Relaxed structures: In2Si2O7

A uniaxial stress strained In2Si2O7 along [001]. Positive strain is tensile. The atoms and the rest of the lattice relaxed, so that the only stress is the imposed one.

In2Si2O7 (C2/m), -1.6% uniaxial strain along [001], relaxed in HSE06 (VASP):
{"group": "C2/m", "cell": {"a": 6.664, "b": 8.71, "c": 4.642, "beta": 102.8}, "sites": [["In", "4g", 0, 0.3084, 0], ["O", "2c", 0, 0, 0.5], ["O", "4i", 0.1104, 0.5, 0.2829], ["O", "8j", 0.2329, 0.1549, 0.2157], ["Si", "4i", 0.2188, 0, 0.4078]]}

In2Si2O7 (C2/m), -1.6% uniaxial strain along [001], relaxed in PBEsol (VASP):
{"group": "C2/m", "cell": {"a": 6.661, "b": 8.719, "c": 4.656, "beta": 102.54}, "sites": [["In", "4g", 0, 0.3075, 0], ["O", "2c", 0, 0, 0.5], ["O", "4i", 0.1079, 0.5, 0.2814], ["O", "8j", 0.2349, 0.1564, 0.2172], ["Si", "4i", 0.2209, 0, 0.4087]]}

In2Si2O7 (C2/m), -1.6% uniaxial strain along [001], relaxed in r2SCAN (VASP):
{"group": "C2/m", "cell": {"a": 6.683, "b": 8.707, "c": 4.64, "beta": 102.71}, "sites": [["In", "4g", 0, 0.3077, 0], ["O", "2c", 0, 0, 0.5], ["O", "4i", 0.1106, 0.5, 0.2821], ["O", "8j", 0.2339, 0.1553, 0.2172], ["Si", "4i", 0.219, 0, 0.409]]}

In2Si2O7 (C2/m), -0.8% uniaxial strain along [001], relaxed in HSE06 (VASP):
{"group": "C2/m", "cell": {"a": 6.651, "b": 8.68, "c": 4.68, "beta": 102.85}, "sites": [["In", "4g", 0, 0.3084, 0], ["O", "2c", 0, 0, 0.5], ["O", "4i", 0.1103, 0.5, 0.2834], ["O", "8j", 0.2333, 0.1551, 0.2164], ["Si", "4i", 0.2193, 0, 0.4084]]}

In2Si2O7 (C2/m), -0.8% uniaxial strain along [001], relaxed in PBEsol (VASP):
{"group": "C2/m", "cell": {"a": 6.647, "b": 8.689, "c": 4.693, "beta": 102.58}, "sites": [["In", "4g", 0, 0.3076, 0], ["O", "2c", 0, 0, 0.5], ["O", "4i", 0.1077, 0.5, 0.2819], ["O", "8j", 0.2354, 0.1567, 0.2179], ["Si", "4i", 0.2214, 0, 0.4093]]}

In2Si2O7 (C2/m), -0.8% uniaxial strain along [001], relaxed in r2SCAN (VASP):
{"group": "C2/m", "cell": {"a": 6.67, "b": 8.676, "c": 4.678, "beta": 102.75}, "sites": [["In", "4g", 0, 0.3077, 0], ["O", "2c", 0, 0, 0.5], ["O", "4i", 0.1105, 0.5, 0.2826], ["O", "8j", 0.2343, 0.1555, 0.218], ["Si", "4i", 0.2195, 0, 0.4097]]}

In2Si2O7 (C2/m), +0.8% uniaxial strain along [001], relaxed in HSE06 (VASP):
{"group": "C2/m", "cell": {"a": 6.625, "b": 8.624, "c": 4.755, "beta": 102.96}, "sites": [["In", "4g", 0, 0.3085, 0], ["O", "2c", 0, 0, 0.5], ["O", "4i", 0.11, 0.5, 0.2845], ["O", "8j", 0.234, 0.1554, 0.2178], ["Si", "4i", 0.2202, 0, 0.4095]]}

In2Si2O7 (C2/m), +0.8% uniaxial strain along [001], relaxed in PBEsol (VASP):
{"group": "C2/m", "cell": {"a": 6.621, "b": 8.63, "c": 4.769, "beta": 102.67}, "sites": [["In", "4g", 0, 0.3077, 0], ["O", "2c", 0, 0, 0.5], ["O", "4i", 0.1074, 0.5, 0.2831], ["O", "8j", 0.2361, 0.1571, 0.2191], ["Si", "4i", 0.2224, 0, 0.4103]]}

In2Si2O7 (C2/m), +0.8% uniaxial strain along [001], relaxed in r2SCAN (VASP):
{"group": "C2/m", "cell": {"a": 6.644, "b": 8.618, "c": 4.753, "beta": 102.85}, "sites": [["In", "4g", 0, 0.3078, 0], ["O", "2c", 0, 0, 0.5], ["O", "4i", 0.1103, 0.5, 0.2836], ["O", "8j", 0.235, 0.1559, 0.2193], ["Si", "4i", 0.2204, 0, 0.4107]]}

In2Si2O7 (C2/m), +1.6% uniaxial strain along [001], relaxed in HSE06 (VASP):
{"group": "C2/m", "cell": {"a": 6.613, "b": 8.596, "c": 4.793, "beta": 103.02}, "sites": [["In", "4g", 0, 0.3086, 0], ["O", "2c", 0, 0, 0.5], ["O", "4i", 0.1098, 0.5, 0.2851], ["O", "8j", 0.2343, 0.1556, 0.2184], ["Si", "4i", 0.2206, 0, 0.41]]}

In2Si2O7 (C2/m), +1.6% uniaxial strain along [001], relaxed in PBEsol (VASP):
{"group": "C2/m", "cell": {"a": 6.607, "b": 8.601, "c": 4.807, "beta": 102.72}, "sites": [["In", "4g", 0, 0.3078, 0], ["O", "2c", 0, 0, 0.5], ["O", "4i", 0.1072, 0.5, 0.2838], ["O", "8j", 0.2364, 0.1573, 0.2197], ["Si", "4i", 0.2228, 0, 0.4107]]}

In2Si2O7 (C2/m), +1.6% uniaxial strain along [001], relaxed in r2SCAN (VASP):
{"group": "C2/m", "cell": {"a": 6.632, "b": 8.589, "c": 4.791, "beta": 102.91}, "sites": [["In", "4g", 0, 0.3079, 0], ["O", "2c", 0, 0, 0.5], ["O", "4i", 0.1101, 0.5, 0.2842], ["O", "8j", 0.2354, 0.1561, 0.22], ["Si", "4i", 0.2208, 0, 0.4112]]}

In2Si2O7 (C2/m), +1.6% uniaxial strain along [001], other dimensions held, relaxed in HSE06 (VASP):
{"group": "C2/m", "cell": {"a": 6.643, "b": 8.652, "c": 4.793, "beta": 103.1}, "sites": [["In", "4g", 0, 0.3091, 0], ["O", "2c", 0, 0, 0.5], ["O", "4i", 0.1105, 0.5, 0.2856], ["O", "8j", 0.2333, 0.1549, 0.2172], ["Si", "4i", 0.2195, 0, 0.4091]]}

In2Si2O7 (C2/m), +1.6% uniaxial strain along [001], other dimensions held, relaxed in PBEsol (VASP):
{"group": "C2/m", "cell": {"a": 6.639, "b": 8.659, "c": 4.807, "beta": 102.82}, "sites": [["In", "4g", 0, 0.3084, 0], ["O", "2c", 0, 0, 0.5], ["O", "4i", 0.1078, 0.5, 0.2844], ["O", "8j", 0.2353, 0.1565, 0.2184], ["Si", "4i", 0.2217, 0, 0.4098]]}

In2Si2O7 (C2/m), +1.6% uniaxial strain along [001], other dimensions held, relaxed in r2SCAN (VASP):
{"group": "C2/m", "cell": {"a": 6.662, "b": 8.648, "c": 4.791, "beta": 103.0}, "sites": [["In", "4g", 0, 0.3085, 0], ["O", "2c", 0, 0, 0.5], ["O", "4i", 0.1107, 0.5, 0.2848], ["O", "8j", 0.2343, 0.1553, 0.2187], ["Si", "4i", 0.2198, 0, 0.4102]]}
